Computed properties of CoPt4 (I4/m)

The starting structure is a calculated one from the Alexandria database (agm003195000).

Method
VASP relaxed the cell in PBEsol, with PBE PAW potentials (Co, Pt), a 500 eV cutoff, Gaussian smearing of 0.1 eV. A copy was also relaxed with the machine-learned potential PET-OMat-S.

Computing times, on virtual CPUs of a shared AMD EPYC server
Method | k-points | One run
PBEsol (VASP) | 10×10×10 | not given
mBEEF (VASP) | 10×10×10 | not given
r2SCAN (Quantum ESPRESSO) | 10×10×10 | 17 min on 16 CPUs
PET-OMat-S | n/a | under 1 s on 1 CPU
PBEsol+DMFT (w2dynamics) | 12×12×12 | not given
One run is the wall time to compute the 5-atom cell from scratch, at fixed geometry with those k-points, plus any analysis of its bands, orbitals and charges, which differs between methods. DMFT's k-points and times are for primitive cells, which can have fewer atoms, and one run covers its bands and all the iterations of its loop.

The anisotropy is the energy with the spins across an axis, as a mean over such directions, less that with them along it. Here that axis is the crystal's main axis of symmetry. It is the spin-orbit part alone, with no dipolar or shape energy, for a perfectly ordered crystal at 0 K, from the magnetic force theorem on a finer k-mesh than the one listed (in the first method, 19×19×19). In tests on 17 metals, PBEsol gave the measured sign for 16, but came within a factor of two for only 10. Bulk CoPt4 was computed with parallel spins. At its relaxed geometry under PBEsol, the lower of two antiparallel starts ends about 105 meV per magnetic atom higher, and no other order was tried.

Structure
The crystal is tetragonal (I4/m). Its primitive cell in JSON:
{"lattice_angstrom": [[-3.0446, 3.0446, 1.9224], [3.0446, -3.0446, 1.9224], [3.0446, 3.0446, -1.9224]], "species": ["Co", "Pt", "Pt", "Pt", "Pt"], "fractional": [[0.0, 0.0, 0.0], [0.203, 0.3965, 0.5994], [0.797, 0.6035, 0.4006], [0.6035, 0.203, 0.8065], [0.3965, 0.797, 0.1935]]}

Stability
At 0 K, PET-OMat-S finds no imaginary vibration in a supercell of 40 atoms.

Properties
Property | Method and value
Formation energy (eV/atom) | PBEsol gives −0.031, PET-OMat-S gives −0.043
Spin moment per atom (μB) | PBEsol gives 0.57
Volume per atom (Å³) | PBEsol gives 14.26, PET-OMat-S gives 14.85
Magnetocrystalline anisotropy (positive for an easy axis), in meV/atom | PBEsol gives −0.394

It has no band gap in PBEsol, and the states at the Fermi level are mainly Pt d and Co d. r2SCAN in the program Quantum ESPRESSO disagrees on the spin moment per atom, giving 0.77 μB. Dynamical mean-field theory (PBEsol+DMFT in w2dynamics; U = 7.3 eV and J = 0.88 eV on Co d) describes the paramagnet at 600 K. Such results depend on U and J. The paramagnet is a metal whose quasiparticles are damped, so its mass enhancement is rough. It has a mass enhancement of 2.4 and unscreened d moments of up to 1.5 μB.